Cd2ZnCuGe2O8 (Pm)

Cd2ZnCuGe2O8 was built from CdZnSnO4 (Pmc21; itself made from Cd2SnO4 by substitution) by replacing Sn by Ge, then replacing 50% of the Zn by Cu in an ordered pattern.

Method
We optimised the atoms and lattice with plane-wave PBEsol in VASP, keeping the symmetry. We then ran LDA (Quantum ESPRESSO) on the result. For comparison we relaxed it with the machine-learned potential MACE-MPA-0.

Computing times, on virtual CPUs of a shared server
Method | k-points | One run
PBEsol (VASP) | 9×5×3 | not given
LDA (Quantum ESPRESSO) | 9×5×3 | 3.6 min on 8 CPUs
MACE-MPA-0 | n/a | under 1 s on 1 CPU
One run is the wall time to compute the 14-atom cell from scratch, at fixed geometry with those k-points, plus any analysis of its bands, orbitals and charges, which differs between methods.

In PBEsol, the conduction edge lies off the points of symmetry and was only roughly located, which at times puts the electron mass 10% or more off. The spins were started parallel, and another order may lie lower.

Structure
The crystal is monoclinic (Pm). Its primitive cell in extended XYZ format, in Å:
14
Lattice="2.9356 0 0 0 5.5969 0.0088 0 0.0194 9.2984" pbc="T T T"
O 0 4.567 7.436
O 0 3.545 1.792
O 0 2.196 6.38
O 0 0.969 2.743
O 1.468 0.411 4.99
O 1.468 2.815 4.246
O 1.468 5.283 0.242
O 1.468 2.749 9.059
Cu 1.468 3.523 6.628
Zn 1.468 1.991 1.736
Cd 1.468 4.74 3.091
Cd 1.468 0.854 7.584
Ge 0 4.055 0.018
Ge 0 1.606 4.557

Stability
At 0 K, MACE-MPA-0 finds a vibration that is very soft or unstable.

Properties
Property | Method and value
Band gap (eV) | PBEsol gives 0.36, LDA gives 0.14
Formation energy (eV/atom) | PBEsol gives −1.325, MACE-MPA-0 gives −1.369
Spin moment per atom (μB) | PBEsol gives 0.07, LDA gives 0.07
Volume per atom (Å³) | PBEsol gives 10.91, MACE-MPA-0 gives 11.55
Bulk modulus (GPa) | MACE-MPA-0 gives 73
Harmonic-mean electron mass (m_e) | PBEsol gives 3.219

In PBEsol the valence edge is mainly O p and Cu d; the conduction edge is mainly Cu d and O p. mBJ in the program VASP has no result, as it failed a test of convergence.